Computed properties of Mn3FeZn12 (Im-3m)

Mn3FeZn12 was derived from MnIr3 (Pm-3m) by replacing 25% of the Mn by Fe in an ordered pattern, then replacing Ir by Zn.

Structure relaxed by PBEsol in the program Quantum ESPRESSO. Also run on that structure: N12 (VASP). Relaxed separately: the machine-learned potential MACE-MPA-0.

Computing times, on virtual CPUs of a shared Intel Xeon server
Method | k-points | One run
PBEsol (Quantum ESPRESSO) | 6×6×6 | 3.4 min on 16 CPUs
N12 (VASP) | 6×6×6 | not given
MACE-MPA-0 | n/a | under 1 s on 1 CPU
PBEsol+DMFT (w2dynamics) | 8×8×8 | not given
One run is the wall time to compute the 16-atom cell from scratch, at fixed geometry with those k-points, plus any analysis of its bands, orbitals and charges, which differs between methods. DMFT's k-points and times are for primitive cells, which can have fewer atoms, and one run covers its bands and all the iterations of its loop.

The formation energy's elemental references include antiferromagnetic fcc Mn. N12 is a nonseparable gradient functional of the Minnesota family, fitted to molecules and solids. The density of states is a broadened average over interpolated bands, and can be 20% or more from the value at the Fermi level itself. The spins were started parallel, and another order may lie lower.

The crystal is cubic (Im-3m). Its primitive cell in POSCAR format:
Mn3FeZn12
1.0
3.7161 3.7161 3.7161
-3.7161 3.7161 -3.7161
-3.7161 -3.7161 3.7161
Fe Mn Zn
1 3 12
Direct
0 0 0
0 0.5 0.5
0.5 0 0.5
0.5 0.5 0
0.4982 0.2491 0.2491
0.5018 0.7509 0.7509
0 0.2491 0.7509
0 0.7509 0.2491
0.2491 0.7509 0
0.2491 0.2491 0.4982
0.7509 0.7509 0.5018
0.7509 0.2491 0
0.2491 0 0.7509
0.2491 0.4982 0.2491
0.7509 0 0.2491
0.7509 0.5018 0.7509

At 0 K, MACE-MPA-0 finds no imaginary vibration at the zone centre.

Property | Method and value
Formation energy (eV/atom) | PBEsol gives −0.021, MACE-MPA-0 gives −0.032
Spin moment per atom (μB) | PBEsol gives 0.56, N12 gives 0.45
Volume per atom (Å³) | PBEsol gives 12.83, MACE-MPA-0 gives 13.95
Bulk modulus (GPa) | MACE-MPA-0 gives 95
Density of states within 0.4 eV of E_F (states/eV per atom) | PBEsol gives 0.50, N12 gives 0.51

It has no band gap in PBEsol. Dynamical mean-field theory (PBEsol+DMFT in w2dynamics; U = 6.6 eV and J = 0.82 eV on Fe d; U = 6 eV and J = 0.76 eV on Mn d) describes the paramagnet at 600 K. Such results depend on U and J. The paramagnet is a bad metal, in which d electrons of Mn scatter too strongly to form quasiparticles, so it has no mass enhancement. It has unscreened d moments of up to 2.2 μB.